Relaxed structures: SrCd2Ge2

In SrCd2Ge2, one Ge atom in 10 was replaced by Al, Ga or Sb. All runs used one cell of 25 atoms, in which the atoms and the lattice relaxed.

SrCd2Ge2 (I4/mmm), relaxed in PBEsol:
{"group": "I4/mmm", "cell": {"a": 4.445, "c": 11.757}, "sites": [["Cd", "4d", 0, 0.5, 0.25], ["Ge", "4e", 0, 0, 0.3925], ["Sr", "2a", 0, 0, 0]]}

SrCd2Ge2 (I4/mmm), relaxed in HSE06:
{"group": "I4/mmm", "cell": {"a": 4.57, "c": 11.567}, "sites": [["Cd", "4d", 0, 0.5, 0.25], ["Ge", "4e", 0, 0, 0.3904], ["Sr", "2a", 0, 0, 0]]}

Al substituting for Ge in SrCd2Ge2 (I4/mmm), 1 in 10, relaxed in r2SCAN:
{"group": "I4", "cell": {"a": 10.207, "c": 11.464}, "sites": [["Al", "2a", 0, 0, 0.0092], ["Cd", "4b", 0, 0.5, 0.1529], ["Cd", "8c", 0.0983, 0.1977, 0.1454], ["Cd", "8c", 0.1019, 0.1991, 0.6514], ["Ge", "2a", 0, 0, 0.7917], ["Ge", "8c", 0.098, 0.6993, 0.5109], ["Ge", "8c", 0.0998, 0.7019, 0.2917], ["Sr", "2a", 0, 0, 0.3989], ["Sr", "8c", 0.102, 0.6963, 0.8993]]}

Al substituting for Ge in SrCd2Ge2 (I4/mmm), 1 in 10, relaxed in PBEsol:
{"group": "I4", "cell": {"a": 10.019, "c": 11.554}, "sites": [["Al", "2a", 0, 0, 0.0091], ["Cd", "4b", 0, 0.5, 0.1526], ["Cd", "8c", 0.0991, 0.1991, 0.1449], ["Cd", "8c", 0.1019, 0.1996, 0.6525], ["Ge", "2a", 0, 0, 0.7937], ["Ge", "8c", 0.0978, 0.7003, 0.5096], ["Ge", "8c", 0.0992, 0.7032, 0.292], ["Sr", "2a", 0, 0, 0.3987], ["Sr", "8c", 0.1013, 0.6962, 0.8994]]}

Al substituting for Ge in SrCd2Ge2 (I4/mmm), 1 in 10, relaxed in HSE06:
{"group": "I4", "cell": {"a": 10.249, "c": 11.474}, "sites": [["Al", "2a", 0, 0, 0.0089], ["Cd", "4b", 0, 0.5, 0.1528], ["Cd", "8c", 0.0985, 0.1979, 0.146], ["Cd", "8c", 0.1018, 0.199, 0.651], ["Ge", "2a", 0, 0, 0.7909], ["Ge", "8c", 0.098, 0.6992, 0.5109], ["Ge", "8c", 0.0999, 0.7016, 0.2915], ["Sr", "2a", 0, 0, 0.399], ["Sr", "8c", 0.102, 0.6967, 0.8995]]}

Ga substituting for Ge in SrCd2Ge2 (I4/mmm), 1 in 10, relaxed in r2SCAN:
{"group": "I4", "cell": {"a": 10.186, "c": 11.483}, "sites": [["Cd", "4b", 0, 0.5, 0.1524], ["Cd", "8c", 0.0985, 0.1974, 0.1454], ["Cd", "8c", 0.1014, 0.1993, 0.6515], ["Ga", "2a", 0, 0, 0.0095], ["Ge", "2a", 0, 0, 0.7926], ["Ge", "8c", 0.0985, 0.6995, 0.5103], ["Ge", "8c", 0.0995, 0.7021, 0.2914], ["Sr", "2a", 0, 0, 0.3997], ["Sr", "8c", 0.1013, 0.6982, 0.8997]]}

Ga substituting for Ge in SrCd2Ge2 (I4/mmm), 1 in 10, relaxed in PBEsol:
{"group": "I4", "cell": {"a": 9.999, "c": 11.576}, "sites": [["Cd", "4b", 0, 0.5, 0.1522], ["Cd", "8c", 0.0991, 0.1986, 0.1449], ["Cd", "8c", 0.1014, 0.1997, 0.6526], ["Ga", "2a", 0, 0, 0.009], ["Ge", "2a", 0, 0, 0.7944], ["Ge", "8c", 0.0982, 0.7004, 0.5091], ["Ge", "8c", 0.0989, 0.7031, 0.2918], ["Sr", "2a", 0, 0, 0.3995], ["Sr", "8c", 0.1008, 0.6977, 0.8998]]}

Ga substituting for Ge in SrCd2Ge2 (I4/mmm), 1 in 10, relaxed in HSE06:
{"group": "I4", "cell": {"a": 10.233, "c": 11.489}, "sites": [["Cd", "4b", 0, 0.5, 0.1524], ["Cd", "8c", 0.0986, 0.1978, 0.146], ["Cd", "8c", 0.1014, 0.1992, 0.6511], ["Ga", "2a", 0, 0, 0.0096], ["Ge", "2a", 0, 0, 0.7918], ["Ge", "8c", 0.0984, 0.6994, 0.5104], ["Ge", "8c", 0.0997, 0.7018, 0.2913], ["Sr", "2a", 0, 0, 0.3995], ["Sr", "8c", 0.1014, 0.6983, 0.8998]]}

Sb substituting for Ge in SrCd2Ge2 (I4/mmm), 1 in 10, relaxed in r2SCAN:
{"group": "I4", "cell": {"a": 10.094, "c": 12.015}, "sites": [["Cd", "4b", 0, 0.5, 0.1462], ["Cd", "8c", 0.0991, 0.2015, 0.643], ["Cd", "8c", 0.1046, 0.2086, 0.1636], ["Ge", "2a", 0, 0, 0.7745], ["Ge", "8c", 0.102, 0.6978, 0.506], ["Ge", "8c", 0.1022, 0.694, 0.2934], ["Sb", "2a", 0, 0, 0.0135], ["Sr", "2a", 0, 0, 0.4007], ["Sr", "8c", 0.0995, 0.7005, 0.8987]]}

Sb substituting for Ge in SrCd2Ge2 (I4/mmm), 1 in 10, relaxed in PBEsol:
{"group": "I4", "cell": {"a": 9.918, "c": 12.06}, "sites": [["Cd", "4b", 0, 0.5, 0.1468], ["Cd", "8c", 0.0994, 0.2025, 0.6443], ["Cd", "8c", 0.1038, 0.2077, 0.1619], ["Ge", "2a", 0, 0, 0.7768], ["Ge", "8c", 0.1021, 0.6947, 0.2944], ["Ge", "8c", 0.1021, 0.6984, 0.5057], ["Sb", "2a", 0, 0, 0.0091], ["Sr", "2a", 0, 0, 0.4008], ["Sr", "8c", 0.1003, 0.6992, 0.8987]]}

Sb substituting for Ge in SrCd2Ge2 (I4/mmm), 1 in 10, relaxed in HSE06:
{"group": "I4", "cell": {"a": 10.156, "c": 11.982}, "sites": [["Cd", "4b", 0, 0.5, 0.1463], ["Cd", "8c", 0.0988, 0.2013, 0.6428], ["Cd", "8c", 0.1039, 0.2073, 0.1637], ["Ge", "2a", 0, 0, 0.7748], ["Ge", "8c", 0.1024, 0.6939, 0.293], ["Ge", "8c", 0.1026, 0.6976, 0.5065], ["Sb", "2a", 0, 0, 0.0126], ["Sr", "2a", 0, 0, 0.401], ["Sr", "8c", 0.0993, 0.7007, 0.8988]]}
